Relaxed structures: RbPbI2Br

Hydrostatic pressure was applied to RbPbI2Br. The atoms and the lattice relaxed at each pressure.

RbPbI2Br (Pmmm), unstable to distortion according to a learned potential, relaxed in LDA (GPAW):
{"group": "Pmmm", "cell": {"a": 4.362, "b": 5.672, "c": 8.205}, "sites": [["Br", "1f", 0.5, 0.5, 0], ["I", "2q", 0, 0, 0.2805], ["Pb", "1b", 0.5, 0, 0], ["Rb", "1h", 0.5, 0.5, 0.5]]}

RbPbI2Br (Pmmm), unstable to distortion according to a learned potential, relaxed in PBE+D3(BJ) (SIESTA):
{"group": "Pmmm", "cell": {"a": 4.381, "b": 5.754, "c": 8.372}, "sites": [["Br", "1f", 0.5, 0.5, 0], ["I", "2q", 0, 0, 0.2835], ["Pb", "1b", 0.5, 0, 0], ["Rb", "1h", 0.5, 0.5, 0.5]]}

RbPbI2Br (Pmmm), at 2 GPa, relaxed in LDA (GPAW):
{"group": "Pmmm", "cell": {"a": 4.13, "b": 5.556, "c": 8.115}, "sites": [["Br", "1f", 0.5, 0.5, 0], ["I", "2q", 0, 0, 0.2875], ["Pb", "1b", 0.5, 0, 0], ["Rb", "1h", 0.5, 0.5, 0.5]]}

RbPbI2Br (Pmmm), at 2 GPa, relaxed in PBEsol (VASP):
{"group": "Pmmm", "cell": {"a": 4.228, "b": 5.633, "c": 8.184}, "sites": [["Br", "1f", 0.5, 0.5, 0], ["I", "2q", 0, 0, 0.2854], ["Pb", "1b", 0.5, 0, 0], ["Rb", "1h", 0.5, 0.5, 0.5]]}

RbPbI2Br (Pmmm), at 2 GPa, relaxed in PBE+D3(BJ) (SIESTA):
{"group": "Pmmm", "cell": {"a": 4.169, "b": 5.64, "c": 8.265}, "sites": [["Br", "1f", 0.5, 0.5, 0], ["I", "2q", 0, 0, 0.2893], ["Pb", "1b", 0.5, 0, 0], ["Rb", "1h", 0.5, 0.5, 0.5]]}

RbPbI2Br (Pmmm), at 4 GPa, relaxed in LDA (GPAW):
{"group": "Pmmm", "cell": {"a": 3.968, "b": 5.472, "c": 8.056}, "sites": [["Br", "1f", 0.5, 0.5, 0], ["I", "2q", 0, 0, 0.2918], ["Pb", "1b", 0.5, 0, 0], ["Rb", "1h", 0.5, 0.5, 0.5]]}

RbPbI2Br (Pmmm), at 4 GPa, relaxed in PBEsol (VASP):
{"group": "Pmmm", "cell": {"a": 4.044, "b": 5.538, "c": 8.114}, "sites": [["Br", "1f", 0.5, 0.5, 0], ["I", "2q", 0, 0, 0.2905], ["Pb", "1b", 0.5, 0, 0], ["Rb", "1h", 0.5, 0.5, 0.5]]}

RbPbI2Br (Pmmm), at 4 GPa, relaxed in PBE+D3(BJ) (SIESTA):
{"group": "Pmmm", "cell": {"a": 4.01, "b": 5.556, "c": 8.196}, "sites": [["Br", "1f", 0.5, 0.5, 0], ["I", "2q", 0, 0, 0.2931], ["Pb", "1b", 0.5, 0, 0], ["Rb", "1h", 0.5, 0.5, 0.5]]}

RbPbI2Br (Pmmm), at 8 GPa, relaxed in LDA (GPAW):
{"group": "Pmmm", "cell": {"a": 3.755, "b": 5.351, "c": 7.958}, "sites": [["Br", "1f", 0.5, 0.5, 0], ["I", "2q", 0, 0, 0.297], ["Pb", "1b", 0.5, 0, 0], ["Rb", "1h", 0.5, 0.5, 0.5]]}

RbPbI2Br (Pmmm), at 8 GPa, relaxed in PBEsol (VASP):
{"group": "Pmmm", "cell": {"a": 3.804, "b": 5.404, "c": 8.008}, "sites": [["Br", "1f", 0.5, 0.5, 0], ["I", "2q", 0, 0, 0.2965], ["Pb", "1b", 0.5, 0, 0], ["Rb", "1h", 0.5, 0.5, 0.5]]}

RbPbI2Br (Pmmm), at 8 GPa, relaxed in PBE+D3(BJ) (SIESTA):
{"group": "Pmmm", "cell": {"a": 3.795, "b": 5.432, "c": 8.085}, "sites": [["Br", "1f", 0.5, 0.5, 0], ["I", "2q", 0, 0, 0.298], ["Pb", "1b", 0.5, 0, 0], ["Rb", "1h", 0.5, 0.5, 0.5]]}
